Relaxed structures: Ni5In

In Ni5In, every In atom was replaced by Ag, Sn or Sb. Each began in the structure of Ni5In, and the atoms and the lattice relaxed within its symmetry.

Ni5In (Cmmm), spin-polarized, relaxed in r2SCAN (our DFT code):
{"group": "Cmmm", "cell": {"a": 3.657, "b": 10.812, "c": 3.624}, "sites": [["In", "2c", 0, 0.5, 0.5], ["Ni", "2a", 0, 0, 0], ["Ni", "4i", 0, 0.3239, 0], ["Ni", "4j", 0, 0.174, 0.5]]}

Ni5In (Cmmm), spin-polarized, relaxed in r2SCAN+rVV10 (our DFT code):
{"group": "Cmmm", "cell": {"a": 3.644, "b": 10.768, "c": 3.61}, "sites": [["In", "2c", 0, 0.5, 0.5], ["Ni", "2a", 0, 0, 0], ["Ni", "4i", 0, 0.3241, 0], ["Ni", "4j", 0, 0.1739, 0.5]]}

Ni5In (Cmmm), spin-polarized, relaxed in HSE06 (our DFT code) (doubtful):
{"group": "Cmmm", "cell": {"a": 3.887, "b": 10.524, "c": 3.707}, "sites": [["In", "2c", 0, 0.5, 0.5], ["Ni", "2a", 0, 0, 0], ["Ni", "4i", 0, 0.3265, 0], ["Ni", "4j", 0, 0.1765, 0.5]]}

Ni5In (Cmmm), spin-polarized, relaxed in optB88-vdW (SIESTA):
{"group": "Cmmm", "cell": {"a": 3.709, "b": 10.894, "c": 3.684}, "sites": [["In", "2c", 0, 0.5, 0.5], ["Ni", "2a", 0, 0, 0], ["Ni", "4i", 0, 0.3232, 0], ["Ni", "4j", 0, 0.1746, 0.5]]}

Ni5Ag (Cmmm), spin-polarized, relaxed in r2SCAN+rVV10 (our DFT code):
{"group": "Cmmm", "cell": {"a": 3.588, "b": 10.704, "c": 3.59}, "sites": [["Ag", "2c", 0, 0.5, 0.5], ["Ni", "2a", 0, 0, 0], ["Ni", "4i", 0, 0.3263, 0], ["Ni", "4j", 0, 0.1743, 0.5]]}

Ni5Sn (Cmmm), spin-polarized, relaxed in r2SCAN (our DFT code):
{"group": "Cmmm", "cell": {"a": 3.67, "b": 10.735, "c": 3.625}, "sites": [["Ni", "2a", 0, 0, 0], ["Ni", "4i", 0, 0.325, 0], ["Ni", "4j", 0, 0.1723, 0.5], ["Sn", "2c", 0, 0.5, 0.5]]}

Ni5Sn (Cmmm), spin-polarized, relaxed in r2SCAN+rVV10 (our DFT code):
{"group": "Cmmm", "cell": {"a": 3.656, "b": 10.693, "c": 3.612}, "sites": [["Ni", "2a", 0, 0, 0], ["Ni", "4i", 0, 0.3251, 0], ["Ni", "4j", 0, 0.1723, 0.5], ["Sn", "2c", 0, 0.5, 0.5]]}

Ni5Sb (Cmmm), relaxed in PBEsol (our DFT code):
{"group": "Cmmm", "cell": {"a": 3.66, "b": 10.575, "c": 3.632}, "sites": [["Ni", "2a", 0, 0, 0], ["Ni", "4i", 0, 0.3269, 0], ["Ni", "4j", 0, 0.1715, 0.5], ["Sb", "2c", 0, 0.5, 0.5]]}

Ni5Sb (Cmmm), relaxed in r2SCAN+rVV10 (our DFT code):
{"group": "Cmmm", "cell": {"a": 3.662, "b": 10.543, "c": 3.634}, "sites": [["Ni", "2a", 0, 0, 0], ["Ni", "4i", 0, 0.3269, 0], ["Ni", "4j", 0, 0.1716, 0.5], ["Sb", "2c", 0, 0.5, 0.5]]}

Ni5Sb (Cmmm), relaxed in HSE06 (our DFT code):
{"group": "Cmmm", "cell": {"a": 3.716, "b": 10.396, "c": 3.653}, "sites": [["Ni", "2a", 0, 0, 0], ["Ni", "4i", 0, 0.3291, 0], ["Ni", "4j", 0, 0.1704, 0.5], ["Sb", "2c", 0, 0.5, 0.5]]}

Ni5Sb (Cmmm), relaxed in optB88-vdW (SIESTA):
{"group": "Cmmm", "cell": {"a": 3.744, "b": 10.733, "c": 3.704}, "sites": [["Ni", "2a", 0, 0, 0], ["Ni", "4i", 0, 0.3255, 0], ["Ni", "4j", 0, 0.1721, 0.5], ["Sb", "2c", 0, 0.5, 0.5]]}

Ni5Ag (Cmmm), held on the lattice of Ni5In, spin-polarized, relaxed in r2SCAN (our DFT code):
{"group": "Cmmm", "cell": {"a": 3.658, "b": 10.81, "c": 3.625}, "sites": [["Ag", "2c", 0, 0.5, 0.5], ["Ni", "2a", 0, 0, 0], ["Ni", "4i", 0, 0.3258, 0], ["Ni", "4j", 0, 0.1746, 0.5]]}

Ni5Ag (Cmmm), held on the lattice of Ni5In, spin-polarized, relaxed in PBEsol (our DFT code):
{"group": "Cmmm", "cell": {"a": 3.637, "b": 10.734, "c": 3.612}, "sites": [["Ag", "2c", 0, 0.5, 0.5], ["Ni", "2a", 0, 0, 0], ["Ni", "4i", 0, 0.3258, 0], ["Ni", "4j", 0, 0.1738, 0.5]]}

Ni5Ag (Cmmm), held on the lattice of Ni5In, spin-polarized, relaxed in r2SCAN+rVV10 (our DFT code):
{"group": "Cmmm", "cell": {"a": 3.644, "b": 10.768, "c": 3.61}, "sites": [["Ag", "2c", 0, 0.5, 0.5], ["Ni", "2a", 0, 0, 0], ["Ni", "4i", 0, 0.3259, 0], ["Ni", "4j", 0, 0.1744, 0.5]]}
